Computed properties of Hf3Ru2Ni (P4/mmm)

This crystal was built from Hf3Ru2Ir (P4/mmm) by replacing Ir by Ni.

How was it computed?
The geometry is from r2SCAN (our DFT code, 500 eV cutoff) under symmetry constraints. Values from PBEsol (our DFT code) follow a separate relaxation.

Computing times, on virtual CPUs of a shared AMD EPYC server
Method | k-points | One run
r2SCAN (our DFT code) | 11×11×4 | 55 s on 1 CPU
PBEsol (our DFT code) | 11×11×4 | 43 s on 1 CPU
SCAN+rVV10 (VASP) | 11×11×4 | not given
r2SCAN+rVV10 (VASP) | 11×11×4 | not given
HSE06 (our DFT code) | 9×9×3 | 60 s on 4 CPUs
HISS+SOC (our DFT code) | 9×9×3 | 2.2 min on 16 CPUs
One run is the wall time to compute the 6-atom cell from scratch, at fixed geometry with those k-points, plus any analysis of its bands, orbitals and charges, which differs between methods.

The properties listed below are for a state with no moment on Ni. The plasma energy is the unscreened one, from the bands' slopes on the Fermi surface, which was sampled on a fine grid of its own, and not on the k-mesh. It is not the plasmon's energy, which is shifted by transitions between bands. Among metals that have been measured, Drude fits to optical data mostly come within 10% of such values for simple and noble metals. They are up to about 40% lower for transition metals and their compounds, and lower still for strongly correlated ones. The mean over directions is a root mean square. Spin-orbit coupling can matter with Hf: in tests on metals with 5d elements, it lowered the plasma energy by 5% typically and 17% at most. The product ρλ of resistivity and mean free path follows from the Fermi surface alone, which was sampled on a fine grid of its own, and not on the k-mesh. It assumes one mean free path λ for all electrons, and gives neither ρ nor λ by itself. The smaller it is, the less resistivity a thin film's or wire's surfaces add. As a guide to real films it is rough: among metals that have been measured, fits to resistivity against thickness match it for some, and are larger for most, at times tenfold. The mean over directions is a harmonic one, and can be far from the value in any one direction: here the values in the basal plane and along c differ by a factor of up to 1.6. Spin-orbit coupling can matter with Hf: in tests on W and Pt, it raised ρλ by 10 to 25%.

What does the calculation predict?
Method | Formation energy (eV/atom) | Volume per atom (Å³) | Drude plasma energy (mean over directions), in eV | Resistivity times mean free path, ρλ (mean over directions), in 10⁻¹⁶ Ω m²
r2SCAN | −0.680 | 16.52 | 4.61 | 11.0
PBEsol | −0.624 | 16.20 | 4.63 | 10.7

It has no band gap in r2SCAN, and the states at the Fermi level are mainly Hf d and Ni d. It has none in HSE06 or HISS+SOC either.

What is known of its stability?
At 0 K, PBEsol finds an imaginary vibration in a supercell of 192 atoms, which may only come from too few k-points, though PBEsol in the program VASP finds no imaginary vibration at the zone centre.

Where are the atoms?
data_Hf3Ru2Ni
_symmetry_space_group_name_H-M 'P4/mmm'
_symmetry_Int_Tables_number 123
_cell_length_a 3.211
_cell_length_b 3.211
_cell_length_c 9.614
_cell_angle_alpha 90
_cell_angle_beta 90
_cell_angle_gamma 90
loop_
_atom_site_label
_atom_site_fract_x
_atom_site_fract_y
_atom_site_fract_z
Ru1 0.5 0.5 0.1692
Hf1 0 0 0
Hf2 0 0 0.338
Ni1 0.5 0.5 0.5